Relaxed structures: ZrNbN2

Superlattices of ZrNbN2 and ZrNbC2 were built with (100) interfaces. Each has n planes of N and then n of C, and n was varied. Indices refer to the conventional cell of the ordered crystal (P4/mmm). On the cubic axes of the simpler crystal in which Zr and Nb aren't told apart, (100) is of the type {110}. Each stands free: its atoms and lattice relaxed, so the two kinds of layer share one in-plane lattice. The two pure crystals are given unstrained, in the same structure.

ZrNbCN (P4/mmm), 1 + 1 superlattice, relaxed in PBE (VASP):
{"group": "P4/mmm", "cell": {"a": 3.199, "c": 4.586}, "sites": [["C", "1a", 0, 0, 0], ["N", "1d", 0.5, 0.5, 0.5], ["Nb", "1c", 0.5, 0.5, 0], ["Zr", "1b", 0, 0, 0.5]]}

ZrNbCN (Pmm2), 2 + 2 superlattice, relaxed in PBE (VASP):
{"group": "Pmm2", "cell": {"a": 3.231, "b": 4.523, "c": 6.472}, "sites": [["C", "1a", 0, 0, 0.9992], ["C", "1d", 0.5, 0.5, 0.2517], ["N", "1a", 0, 0, 0.5031], ["N", "1d", 0.5, 0.5, 0.7476], ["Nb", "1c", 0.5, 0, 0.235], ["Nb", "1c", 0.5, 0, 0.7663], ["Zr", "1b", 0, 0.5, 0.4975], ["Zr", "1b", 0, 0.5, 0.9995]]}

ZrNbCN (Pmm2), 4 + 4 superlattice, relaxed in PBE (VASP):
{"group": "Pmm2", "cell": {"a": 3.219, "b": 4.536, "c": 12.914}, "sites": [["C", "1a", 0, 0, 0.252], ["C", "1a", 0, 0, 0.9974], ["C", "1d", 0.5, 0.5, 0.1234], ["C", "1d", 0.5, 0.5, 0.3773], ["N", "1a", 0, 0, 0.5017], ["N", "1a", 0, 0, 0.7496], ["N", "1d", 0.5, 0.5, 0.6268], ["N", "1d", 0.5, 0.5, 0.8721], ["Nb", "1c", 0.5, 0, 0.1238], ["Nb", "1c", 0.5, 0, 0.3728], ["Nb", "1c", 0.5, 0, 0.6251], ["Nb", "1c", 0.5, 0, 0.8787], ["Zr", "1b", 0, 0.5, 0.2498], ["Zr", "1b", 0, 0.5, 0.5019], ["Zr", "1b", 0, 0.5, 0.7488], ["Zr", "1b", 0, 0.5, 0.9988]]}
